Relaxed structures: BaPd2Ga

Films of BaPd2Ga were cut with (10-10) or (11-20) faces. Each has the bulk's composition, and bare surfaces. Indices refer to the conventional cell of the ordered crystal (R-3m). The in-plane lattice was held at the bulk's, and all atoms relaxed.

BaPd2Ga (R-3m), relaxed in PBEsol:
{"group": "R-3m", "cell": {"a": 4.382, "c": 16.459}, "sites": [["Ba", "3a", 0, 0, 0], ["Ga", "3b", 0, 0, 0.5], ["Pd", "6c", 0, 0, 0.1974]]}

The (10-10) surface of BaPd2Ga (R-3m), 7.6 Å film, relaxed in r2SCAN:
24
Lattice="16.7683 0 0 0 4.4188 0 0 0 19.3245" pbc="T T F"
Pd 2.615 2.209 6.56
Ba 5.669 2.209 6.642
Ga 13.974 2.209 6.622
Pd 8.807 2.209 6.775
Ba 11.014 0 7.61
Pd 14.244 0 7.614
Ga 2.861 0 7.784
Pd 7.682 0 7.934
Ba 0.074 2.209 8.612
Pd 13.333 2.209 9.024
Pd 3.414 2.209 9.106
Ga 8.266 2.209 9.17
Pd 2.175 0 10.219
Ga 14.092 0 10.155
Pd 9.024 0 10.301
Ba 5.515 0 10.713
Pd 14.676 2.209 11.391
Ga 2.728 2.209 11.541
Pd 8.113 2.209 11.71
Ba 11.344 2.209 11.714
Pd 13.551 0 12.55
Ga 8.384 0 12.702
Ba 16.689 0 12.683
Pd 2.974 0 12.765

The (10-10) surface of BaPd2Ga (R-3m), 7.6 Å film, relaxed in PBEsol:
24
Lattice="16.4595 0 0 0 4.3817 0 0 0 19.3245" pbc="T T F"
Pd 2.586 2.191 6.576
Ga 13.754 2.191 6.569
Ba 5.584 2.191 6.658
Pd 8.65 2.191 6.838
Ba 10.807 0 7.648
Pd 14.006 0 7.573
Ga 2.825 0 7.786
Pd 7.53 0 7.991
Ba 0.076 2.191 8.629
Pd 13.073 2.191 8.97
Pd 3.371 2.191 9.114
Ga 8.116 2.191 9.228
Ga 13.83 0 10.097
Pd 2.116 0 10.21
Pd 8.873 0 10.354
Ba 5.41 0 10.696
Pd 14.416 2.191 11.333
Ga 2.661 2.191 11.539
Ba 11.139 2.191 11.676
Pd 7.94 2.191 11.752
Pd 13.296 0 12.486
Pd 2.9 0 12.749
Ba 16.362 0 12.666
Ga 8.191 0 12.756

The (11-20) surface of BaPd2Ga (R-3m), 13.1 Å film, relaxed in r2SCAN:
24
Lattice="7.568 -0.0384 0 -2.3794 5.6647 0 0 0 23.9544" pbc="T T F"
Ba 2.594 2.813 6.19
Pd 4.953 0.699 6.541
Pd 0.236 4.928 6.541
Ga -1.19 2.832 6.615
Ba 0 0 8.534
Ga 3.784 -0.019 8.674
Pd 5.076 2.275 8.738
Pd 0.112 3.352 8.738
Pd 5.014 0.576 10.879
Ga -1.19 2.832 10.876
Ba 2.594 2.813 10.877
Pd 0.175 5.05 10.879
Ba 0 0 13.077
Ga 3.784 -0.019 13.079
Pd 5.148 2.199 13.076
Pd 0.04 3.428 13.076
Pd 5.086 0.5 15.217
Pd 0.102 5.126 15.217
Ga -1.19 2.832 15.28
Ba 2.594 2.813 15.42
Ga 3.784 -0.019 17.339
Pd 5.21 2.076 17.414
Pd -0.021 3.55 17.414
Ba 0 0 17.764

The (11-20) surface of BaPd2Ga (R-3m), 13.1 Å film, relaxed in PBEsol:
24
Lattice="7.4633 0 0 -2.3182 5.5792 0 0 0 23.9544" pbc="T T F"
Ba 2.573 2.79 6.265
Pd 4.894 0.706 6.575
Ga -1.159 2.79 6.634
Pd 0.251 4.873 6.575
Ba 0 0 8.566
Ga 3.732 0 8.702
Pd 5.005 2.283 8.758
Pd 0.14 3.296 8.758
Pd 4.961 0.583 10.885
Ga -1.159 2.79 10.887
Ba 2.573 2.79 10.893
Pd 0.184 4.996 10.885
Ba 0 0 13.062
Ga 3.732 0 13.067
Pd 5.075 2.206 13.069
Pd 0.071 3.373 13.069
Pd 5.031 0.507 15.196
Pd 0.114 5.072 15.196
Ga -1.159 2.79 15.253
Ba 2.573 2.79 15.388
Ga 3.732 0 17.32
Pd 5.142 2.083 17.379
Pd 0.003 3.496 17.379
Ba 0 0 17.689
